Relaxed structures: Ga4PAsSb2

In Ga4PAsSb2, every Ga atom was replaced by B, Al or In. Each began in the structure of Ga4PAsSb2, and the atoms and the lattice relaxed within its symmetry.

Al4PAsSb2 (Pm), held on the lattice of Ga4PAsSb2, relaxed in PBE (VASP):
{"group": "Pm", "cell": {"a": 5.897, "b": 4.189, "c": 8.405, "beta": 90.04}, "sites": [["Al", "1a", 0.7268, 0, 0.2734], ["Al", "1a", 0.7624, 0, 0.73], ["Al", "1b", 0.2272, 0.5, 0.9838], ["Al", "1b", 0.2798, 0.5, 0.5129], ["As", "1b", 0.9999, 0.5, 0.7354], ["P", "1a", 0.4999, 0, 0.5104], ["Sb", "1a", 0.5023, 0, 0.9937], ["Sb", "1b", 0.0018, 0.5, 0.2603]]}
